TaNb3C4 (Cmmm)

This crystal was built from TaNb3N4 (Cmmm; itself made from NbN by substitution) by replacing N by C.

We optimised the atoms and lattice with plane-wave PBE in VASP, keeping the symmetry. For comparison we relaxed it with the machine-learned potential PET-MAD-S 1.6.

Computing times, on virtual CPUs of a shared server
Method | k-points | One run
PBE (VASP) | 8×8×12 | 2.4 min on 2 CPUs
PET-MAD-S 1.6 | n/a | under 1 s on 1 CPU
One run is the wall time to compute the 8-atom cell from scratch, at fixed geometry with those k-points, plus any analysis of its bands, orbitals and charges, which differs between methods.

The density of states is a broadened average over interpolated bands, and can be 20% or more from the value at the Fermi level itself. The formation energy's elemental references include diamond-cubic C.

data_TaNb3C4
_symmetry_space_group_name_H-M 'Cmmm'
_symmetry_Int_Tables_number 65
_cell_length_a 6.337
_cell_length_b 8.966
_cell_length_c 3.169
_cell_angle_alpha 90
_cell_angle_beta 90
_cell_angle_gamma 90
loop_
_atom_site_label
_atom_site_fract_x
_atom_site_fract_y
_atom_site_fract_z
C1 0 0.2489 0
C2 0.2478 0 0.5
Nb1 0 0.5 0
Nb2 0.25 0.25 0.5
Ta1 0 0 0

Method | Formation energy (eV/atom) | Volume per atom (Å³) | Bulk modulus (GPa) | Density of states at E_F (states/eV per atom)
PBE | −0.630 | 11.25 | n/a | 0.35
PET-MAD-S 1.6 | −0.706 | 11.29 | 220 | n/a

It has no band gap in PBE, and the states at the Fermi level are mainly Nb d.

A sample of this composition has been made, with a cell that fits Fm-3m (Demirskyi et al., 2022).

At 0 K, PET-MAD-S 1.6 finds it unstable, with imaginary vibration at the zone centre (down to 68i cm⁻¹).